Relaxed structures: Mo4Co3Ni3

In Mo4Co3Ni3, every Ni atom was replaced by Cu, Ir or Pt. Each began in the structure of Mo4Co3Ni3, and the atoms and the lattice relaxed within its symmetry.

Mo4Co3Ni3 (P3m1), spin-polarized, unstable to distortion according to a learned potential, relaxed in r2SCAN (VASP):
{"group": "P3m1", "cell": {"a": 2.656, "c": 21.231}, "sites": [["Co", "1a", 0, 0, 0.8591], ["Co", "1b", "1/3", "2/3", 0.1491], ["Co", "1b", "1/3", "2/3", 0.3322], ["Mo", "1a", 0, 0, 0.0499], ["Mo", "1a", 0, 0, 0.4316], ["Mo", "1a", 0, 0, 0.669], ["Mo", "1b", "1/3", "2/3", 0.5502], ["Ni", "1a", 0, 0, 0.2406], ["Ni", "1b", "1/3", "2/3", 0.7695], ["Ni", "1b", "1/3", "2/3", 0.9489]]}

Mo4Co3Cu3 (P3m1), spin-polarized, unstable to distortion according to a learned potential, relaxed in PBEsol (VASP):
{"group": "P3m1", "cell": {"a": 2.644, "c": 21.396}, "sites": [["Co", "1a", 0, 0, 0.8593], ["Co", "1b", "1/3", "2/3", 0.1496], ["Co", "1b", "1/3", "2/3", 0.3359], ["Cu", "1a", 0, 0, 0.243], ["Cu", "1b", "1/3", "2/3", 0.7663], ["Cu", "1b", "1/3", "2/3", 0.9523], ["Mo", "1a", 0, 0, 0.0575], ["Mo", "1a", 0, 0, 0.4288], ["Mo", "1a", 0, 0, 0.6614], ["Mo", "1b", "1/3", "2/3", 0.5457]]}

Mo4Co3Ir3 (P3m1), spin-polarized, unstable to distortion according to a learned potential, relaxed in PBEsol (VASP):
{"group": "P3m1", "cell": {"a": 2.697, "c": 21.583}, "sites": [["Co", "1a", 0, 0, 0.8573], ["Co", "1b", "1/3", "2/3", 0.1495], ["Co", "1b", "1/3", "2/3", 0.3386], ["Ir", "1a", 0, 0, 0.2441], ["Ir", "1b", "1/3", "2/3", 0.7621], ["Ir", "1b", "1/3", "2/3", 0.9535], ["Mo", "1a", 0, 0, 0.0552], ["Mo", "1a", 0, 0, 0.4322], ["Mo", "1a", 0, 0, 0.6609], ["Mo", "1b", "1/3", "2/3", 0.5467]]}

Mo4Co3Pt3 (P3m1), spin-polarized, unstable to distortion according to a learned potential, relaxed in PBEsol (VASP):
{"group": "P3m1", "cell": {"a": 2.714, "c": 21.833}, "sites": [["Co", "1a", 0, 0, 0.8569], ["Co", "1b", "1/3", "2/3", 0.1483], ["Co", "1b", "1/3", "2/3", 0.3419], ["Mo", "1a", 0, 0, 0.0573], ["Mo", "1a", 0, 0, 0.433], ["Mo", "1a", 0, 0, 0.6575], ["Mo", "1b", "1/3", "2/3", 0.5458], ["Pt", "1a", 0, 0, 0.2452], ["Pt", "1b", "1/3", "2/3", 0.7605], ["Pt", "1b", "1/3", "2/3", 0.9535]]}

Mo4Co3Pt3 (P3m1), held on the lattice of Mo4Co3Ni3, spin-polarized, relaxed in r2SCAN (VASP):
{"group": "P3m1", "cell": {"a": 2.656, "c": 21.234}, "sites": [["Co", "1a", 0, 0, 0.8565], ["Co", "1b", "1/3", "2/3", 0.1493], ["Co", "1b", "1/3", "2/3", 0.3413], ["Mo", "1a", 0, 0, 0.0567], ["Mo", "1a", 0, 0, 0.4344], ["Mo", "1a", 0, 0, 0.657], ["Mo", "1b", "1/3", "2/3", 0.5461], ["Pt", "1a", 0, 0, 0.2454], ["Pt", "1b", "1/3", "2/3", 0.7611], ["Pt", "1b", "1/3", "2/3", 0.9522]]}

Mo4Co3Pt3 (P3m1), held on the lattice of Mo4Co3Ni3, spin-polarized, relaxed in PBEsol (VASP):
{"group": "P3m1", "cell": {"a": 2.636, "c": 20.963}, "sites": [["Co", "1a", 0, 0, 0.8569], ["Co", "1b", "1/3", "2/3", 0.1491], ["Co", "1b", "1/3", "2/3", 0.3418], ["Mo", "1a", 0, 0, 0.058], ["Mo", "1a", 0, 0, 0.433], ["Mo", "1a", 0, 0, 0.6564], ["Mo", "1b", "1/3", "2/3", 0.5452], ["Pt", "1a", 0, 0, 0.2455], ["Pt", "1b", "1/3", "2/3", 0.761], ["Pt", "1b", "1/3", "2/3", 0.9531]]}
